Crystal record: K2OsO2Br2Cl2 (Fmmm)

K2OsO2Br2Cl2 was built from K2OsO2Cl4 (I4/mmm) by replacing 50% of the Cl by Br in an ordered pattern.

HSE06: hybrid DFT (our DFT code), gave the structure
r2SCAN: meta-GGA DFT (our DFT code), relaxed for itself
MACE-MPA-0+D3(BJ): machine-learned potential, relaxed for itself

Computing times, on virtual CPUs of a shared AMD EPYC server
Method | k-points | One run
HSE06 (our DFT code) | 5×5×5 | 81 s on 4 CPUs
r2SCAN (our DFT code) | 5×5×5 | 53 s on 1 CPU
r2SCAN+D3(BJ)-ATM (our DFT code) | 5×5×5 | 73 s on 1 CPU
MS0 (VASP) | 5×5×5 | not given
RS-DDH (our DFT code) | 3×3×3 | 46 s on 1 CPU
MACE-MPA-0+D3(BJ) | n/a | under 1 s on 1 CPU
One run is the wall time to compute the 9-atom cell from scratch, at fixed geometry with those k-points, plus any analysis of its bands, orbitals and charges, which differs between methods. One run of RS-DDH (our DFT code) leaves out the run for its permittivity.

A machine-learned potential finds that this structure, once disturbed, distorts and gains at least 9 meV per atom. Spin-orbit coupling is left out of the properties listed below, though the crystal holds Os. The formation energy's elemental references include the Br2 molecule.

The crystal is orthorhombic (Fmmm). Its primitive cell in POSCAR format:
K2OsO2Br2Cl2
1.0
-3.57 3.57 4.4981
3.57 -3.57 4.4981
3.7539 3.7539 -4.4981
O Cl Br K Os
2 2 2 2 1
Direct
0.191 0.191 0
0.809 0.809 0
0.2257 0.2257 0.4514
0.7743 0.7743 0.5486
0.2521 0.7479 0
0.7479 0.2521 0
0.75 0.25 0.5
0.25 0.75 0.5
0 0 0

At 0 K, HSE06 finds it unstable, with imaginary vibration at the zone centre (down to 28i cm⁻¹).

Property | Method and value
Band gap (eV) | HSE06 gives 3.28, r2SCAN gives 2.11
Formation energy (eV/atom) | HSE06 gives −1.253, r2SCAN gives −1.404, MACE-MPA-0+D3(BJ) gives −1.424
Volume per atom (Å³) | HSE06 gives 26.79, r2SCAN gives 25.44, MACE-MPA-0+D3(BJ) gives 26.75

In HSE06 the gap is direct. The hybrid RS-DDH in our DFT code disagrees on the band gap, giving 4.74 eV. Local-orbital LDA in the program SIESTA disagrees on the volume per atom, giving 22.30 Å³.